Relaxed structures: Sn3S2Se4

Biaxial strain was applied to a sheet of Sn3S2Se4 in its plane. Positive strain is tensile. Only the atoms relaxed in the strained cells.

A sheet of Sn3S2Se4, -0.8% biaxial strain in its plane, relaxed in PBEsol (GPAW):
9
Lattice="9.8242 0 0 -0.7036 3.6511 0 0 0 16.217" pbc="T T F"
Se 2.107 0.406 6.478
S 8.387 1.616 6.654
S 4.938 2.845 6.664
Sn 6.317 1.217 8.127
Sn 2.823 2.437 8.095
Sn 9.102 3.647 8.098
Se 4.201 0.81 9.718
Se 0.706 2.029 9.696
Se 7.022 3.247 9.735

A sheet of Sn3S2Se4, +0.8% biaxial strain in its plane, relaxed in PBEsol (GPAW):
9
Lattice="9.9827 0 0 -0.715 3.71 0 0 0 16.217" pbc="T T F"
Se 2.139 0.412 6.499
S 8.524 1.643 6.676
S 5.018 2.891 6.682
Sn 6.42 1.237 8.124
Sn 2.87 2.477 8.093
Sn 9.247 3.706 8.103
Se 4.27 0.823 9.696
Se 0.719 2.062 9.677
Se 7.133 3.298 9.715

A sheet of Sn3S2Se4, +1.6% biaxial strain in its plane, relaxed in PBEsol (GPAW):
9
Lattice="10.0619 0 0 -0.7207 3.7394 0 0 0 16.217" pbc="T T F"
Se 2.155 0.415 6.509
S 8.592 1.656 6.687
S 5.057 2.914 6.692
Sn 6.471 1.247 8.123
Sn 2.893 2.497 8.093
Sn 9.32 3.735 8.105
Se 4.304 0.83 9.685
Se 0.725 2.079 9.667
Se 7.188 3.324 9.705
